Relaxed structures: BaPbO3

Films of BaPbO3 with (100) faces were cut to different thicknesses. Each has the bulk's composition, and bare surfaces. The in-plane lattice was held at the bulk's, and all atoms relaxed.

The (100) surface of BaPbO3 (I4/mcm), 6.0 Å film, relaxed in PBEsol (Quantum ESPRESSO):
20
Lattice="8.7139 0 0 0 5.9936 0 0 0 18.3742" pbc="T T F"
O 4.357 1.312 6.627
O 0 4.681 6.627
Ba 2.178 0 7.435
Ba 6.535 0 7.435
Pb 4.357 2.825 7.966
Pb 0 3.169 7.966
O 2.178 2.997 8.146
O 6.535 2.997 8.146
O 0 1.107 8.419
O 4.357 4.886 8.419
O 4.357 1.889 9.956
O 0 4.104 9.956
O 2.178 0 10.228
O 6.535 0 10.228
Pb 0 0.172 10.408
Pb 4.357 5.821 10.408
Ba 2.178 2.997 10.939
Ba 6.535 2.997 10.939
O 0 1.685 11.748
O 4.357 4.309 11.748

The (100) surface of BaPbO3 (I4/mcm), 9.0 Å film, relaxed in PBEsol (Quantum ESPRESSO):
30
Lattice="8.7139 0 0 0 5.9936 0 0 0 21.3699" pbc="T T F"
O 4.357 1.174 6.594
O 0 4.82 6.594
Ba 2.178 0 7.618
Ba 6.535 0 7.618
Pb 4.357 2.849 7.734
Pb 0 3.145 7.734
O 2.178 2.997 7.829
O 6.535 2.997 7.829
O 0 1.228 8.701
O 4.357 4.766 8.701
O 4.357 1.797 9.635
O 0 4.197 9.635
Pb 0 0 10.685
O 2.178 0 10.685
Pb 4.357 0 10.685
O 6.535 0 10.685
Ba 2.178 2.997 10.685
Ba 6.535 2.997 10.685
O 0 1.797 11.735
O 4.357 4.197 11.735
O 4.357 1.228 12.669
O 0 4.766 12.669
O 2.178 2.997 13.541
O 6.535 2.997 13.541
Pb 0 2.849 13.636
Pb 4.357 3.145 13.636
Ba 2.178 0 13.752
Ba 6.535 0 13.752
O 0 1.174 14.776
O 4.357 4.82 14.776

The (100) surface of BaPbO3 (I4/mcm), 12.0 Å film, relaxed in PBEsol (Quantum ESPRESSO):
40
Lattice="8.7139 0 0 0 5.9936 0 0 0 24.3655" pbc="T T F"
O 4.357 1.166 6.584
O 0 4.828 6.584
Ba 2.178 0 7.613
Ba 6.535 0 7.613
Pb 4.357 2.83 7.742
Pb 0 3.163 7.742
O 2.178 2.997 7.852
O 6.535 2.997 7.852
O 0 1.234 8.701
O 4.357 4.759 8.701
O 4.357 1.804 9.635
O 0 4.19 9.635
Pb 0 0.038 10.65
O 2.178 0 10.6
O 6.535 0 10.6
Pb 4.357 5.956 10.65
Ba 2.178 2.997 10.707
Ba 6.535 2.997 10.707
O 0 1.796 11.841
O 4.357 4.198 11.841
O 4.357 1.201 12.525
O 0 4.793 12.525
Ba 2.178 0 13.658
Ba 6.535 0 13.658
Pb 0 3.034 13.716
Pb 4.357 2.959 13.716
O 2.178 2.997 13.765
O 6.535 2.997 13.765
O 0 1.193 14.73
O 4.357 4.801 14.73
O 4.357 1.763 15.665
O 0 4.231 15.665
O 2.178 0 16.514
O 6.535 0 16.514
Pb 0 0.166 16.623
Pb 4.357 5.827 16.623
Ba 2.178 2.997 16.753
Ba 6.535 2.997 16.753
O 0 1.831 17.782
O 4.357 4.162 17.782
